Relaxed structures: LaGaOSe2

In LaGaOSe2, every Se atom was replaced by S or Te. Each began in the structure of LaGaOSe2, and the atoms and the lattice relaxed within its symmetry.

LaGaOSe2 (Pca21), relaxed in HSE06:
{"group": "Pca2_1", "cell": {"a": 5.976, "b": 12.379, "c": 5.955}, "sites": [["Ga", "4a", 0.0773, 0.3981, 0.4056], ["La", "4a", 0.0026, 0.0942, 0.9948], ["O", "4a", 0.2494, 0.9986, 0.2418], ["Se", "4a", 0.006, 0.7795, 0.9963], ["Se", "4a", 0.0273, 0.4167, 0.0003]]}

LaGaOS2 (Pca21), relaxed in PBEsol:
{"group": "Pca2_1", "cell": {"a": 5.827, "b": 11.584, "c": 5.776}, "sites": [["Ga", "4a", 0.0765, 0.4002, 0.4046], ["La", "4a", 0.0015, 0.1039, 0.9928], ["O", "4a", 0.2495, 0.9989, 0.2406], ["S", "4a", 0.0086, 0.777, 0.996], ["S", "4a", 0.0397, 0.4164, 0.0049]]}

LaGaOS2 (Pca21), relaxed in r2SCAN:
{"group": "Pca2_1", "cell": {"a": 5.909, "b": 11.692, "c": 5.845}, "sites": [["Ga", "4a", 0.076, 0.401, 0.4062], ["La", "4a", 0.0012, 0.103, 0.9903], ["O", "4a", 0.2494, 0.9991, 0.2382], ["S", "4a", 0.009, 0.7745, 0.9931], ["S", "4a", 0.0478, 0.4197, 0.011]]}

LaGaOTe2 (Pca21), relaxed in r2SCAN:
{"group": "Pca2_1", "cell": {"a": 6.171, "b": 13.4, "c": 6.189}, "sites": [["Ga", "4a", 0.0795, 0.395, 0.4021], ["La", "4a", 0.0035, 0.0828, 0.0014], ["O", "4a", 0.2493, 0.9984, 0.2469], ["Te", "4a", 0.0023, 0.4133, 0.9853], ["Te", "4a", 0.004, 0.7861, 0.0031]]}

LaGaOTe2 (Pca21), held on the lattice of LaGaOSe2, relaxed in HSE06:
{"group": "Pca2_1", "cell": {"a": 5.977, "b": 12.378, "c": 5.955}, "sites": [["Ga", "4a", 0.0914, 0.3988, 0.3882], ["La", "4a", 0.0041, 0.0896, 0.0113], ["O", "4a", 0.249, 0.9975, 0.2566], ["Te", "4a", 0.0053, 0.7871, 0.0143], ["Te", "4a", 0.0183, 0.5999, 0.4684]]}

LaGaOTe2 (Pca21), held on the lattice of LaGaOSe2, relaxed in PBEsol:
{"group": "Pca2_1", "cell": {"a": 5.907, "b": 12.197, "c": 5.895}, "sites": [["Ga", "4a", 0.0919, 0.4039, 0.3896], ["La", "4a", 0.0029, 0.092, 0.011], ["O", "4a", 0.2493, 0.9981, 0.2577], ["Te", "4a", 0.004, 0.7879, 0.0139], ["Te", "4a", 0.0251, 0.61, 0.4665]]}

LaGaOTe2 (Pca21), held on the lattice of LaGaOSe2, relaxed in r2SCAN:
{"group": "Pca2_1", "cell": {"a": 5.999, "b": 12.296, "c": 5.977}, "sites": [["Ga", "4a", 0.0929, 0.3998, 0.3889], ["La", "4a", 0.0039, 0.0906, 0.0099], ["O", "4a", 0.249, 0.9977, 0.2554], ["Te", "4a", 0.0057, 0.7873, 0.013], ["Te", "4a", 0.0161, 0.6016, 0.4716]]}
